Crystal record: BaMo2O6 (P-31m)

BaMo2O6 was modelled from CaW2O6 (P-31m) by replacing Ca by Ba, then replacing W by Mo.

VASP relaxed the cell in r2SCAN, with PBE PAW potentials (O, Mo_sv, Ba_sv_GW), a 520 eV cutoff, Gaussian smearing of 0.1 eV. That geometry also served for the hybrid HSE06 (VASP). A copy was also relaxed with PBEsol (VASP).

Computing times, on virtual CPUs of a shared Intel Xeon server
Method | k-points | One run
r2SCAN (VASP) | 7×7×6 | not given
PBEsol (VASP) | 7×7×6 | not given
HSE06 (VASP) | 6×6×6 | not given
PBEsol+DMFT (w2dynamics) | 8×8×8 | 14 min on 8 CPUs
One run is the wall time to compute the 9-atom cell from scratch, at fixed geometry with those k-points, plus any analysis of its bands, orbitals and charges, which differs between methods. HSE06 (VASP) takes its exact exchange from every second k-point along each axis. DMFT's k-points and times are for primitive cells, which can have fewer atoms, and one run covers its bands and all the iterations of its loop.

A machine-learned potential finds that this structure, once disturbed, distorts and gains at least 21 meV per atom. r2SCAN tends to overstate a metal's moments. HSE06 tends to make a metal's bands too wide and its moments too large, so a GGA is often nearer to measurement. The density of states is a broadened average over interpolated bands, and can be 20% or more from the value at the Fermi level itself. Bulk BaMo2O6 was computed with parallel spins. At its relaxed geometry under PBEsol, one antiparallel start ends about 40 meV per magnetic atom higher, and no other order was tried. A review of the runs doubts the density of states from r2SCAN (VASP) and HSE06 (VASP), as the average over energy may be far from the value at the Fermi level itself, and can even change the other way.

data_BaMo2O6
_symmetry_space_group_name_H-M 'P-31m'
_symmetry_Int_Tables_number 162
_cell_length_a 5.359
_cell_length_b 5.359
_cell_length_c 5.549
_cell_angle_alpha 90
_cell_angle_beta 90
_cell_angle_gamma 120
loop_
_atom_site_label
_atom_site_fract_x
_atom_site_fract_y
_atom_site_fract_z
O1 0 0.3955 0.3062
Ba1 0 0 0
Mo1 0.3333 0.6667 0.5

Property | r2SCAN | HSE06 | PBEsol
Formation energy (eV/atom) | −2.445 | n/a | −2.303
Spin moment per atom (μB) | 0.22 | 0.22 | 0.21
Volume per atom (Å³) | 15.33 | n/a | 15.03
Density of states within 0.4 eV of E_F (states/eV per atom) | 0.34 | 0.20 | 0.46

It has no band gap in r2SCAN, and the states at the Fermi level are mainly Mo d and O p. It has none in HSE06 either. Dynamical mean-field theory (PBEsol+DMFT in w2dynamics; U = 3.7 eV and J = 0.53 eV on Mo d; a static U of 8 eV on O p) describes the paramagnet at 600 K. Such results depend on U and J, and some true Mott insulators stay metals. The paramagnet is a metal whose quasiparticles are damped, so its mass enhancement is rough. It has a mass enhancement of 1.7 and no large unscreened d moment.

At 0 K, the machine-learned potential PET-OMat-S finds it unstable, with imaginary vibration at the zone centre (down to 421i cm⁻¹).